Computed properties of HfWB2 (Amm2)

This crystal was modelled from TiWB2 (Amm2) by replacing Ti by Hf.

How was it computed?
r2SCAN: meta-GGA DFT (VASP), gave the structure
RPA@r2SCAN: random-phase approximation (VASP), at the r2SCAN geometry
PET-OMat-S: machine-learned potential, relaxed for itself

Computing times, on virtual CPUs of a shared Intel Xeon server
Method | k-points | One run
r2SCAN (VASP) | 12×12×12 | not given
r2SCAN (GPAW) | 12×12×12 | 2.5 min on 8 CPUs
v2-sregTM (VASP) | 12×12×12 | not given
SCAN (VASP) | 12×12×12 | not given
RPA@r2SCAN (VASP) | n/a | not given
PET-OMat-S | n/a | under 1 s on 1 CPU
One run is the wall time to compute the 4-atom cell from scratch, at fixed geometry with those k-points, plus any analysis of its bands, orbitals and charges, which differs between methods. The RPA's time for a cell covers about twenty starts of its program, on the primitive cell and several k-meshes, which count as one run.

The RPA's numerical error is about 5 meV per atom in a crystal with a clear gap and 15 in one without, or at times three times that, so it doesn't resolve smaller differences. The Fermi velocity is from interpolated bands, which at times puts it 10 to 20% too low. The density of states is a broadened average over interpolated bands, and can be 20% or more from the value at the Fermi level itself.

Where are the atoms?
Orthorhombic, Amm2 (No. 38), with a = 3.158 Å, b = 3.267 Å, c = 8.818 Å
B 2a (0, 0, 0.293), 2b (1/2, 0, 0.404)
Hf 2a (0, 0, 0.003)
W 2b (1/2, 0, 0.713)

What does the calculation predict?
Property | Method and value
Formation energy (eV/atom) | r2SCAN gives −0.711, RPA@r2SCAN gives −0.669, PET-OMat-S gives −0.638
Volume per atom (Å³) | r2SCAN gives 11.37, PET-OMat-S gives 11.51
Bulk modulus (GPa) | PET-OMat-S gives 256
Density of states at E_F (states/eV per atom) | r2SCAN gives 0.16
Mean Fermi velocity (10⁵ m/s) | r2SCAN gives 5.0

It has no band gap in r2SCAN, and the states at the Fermi level are mainly W d and Hf d. With 16×17×17 k-points in place of 12×12×12, r2SCAN gives a mean Fermi velocity of 5.4 × 10⁵ m/s.

What is known of its stability?
At 0 K, PET-OMat-S finds no imaginary vibration in a supercell of 64 atoms.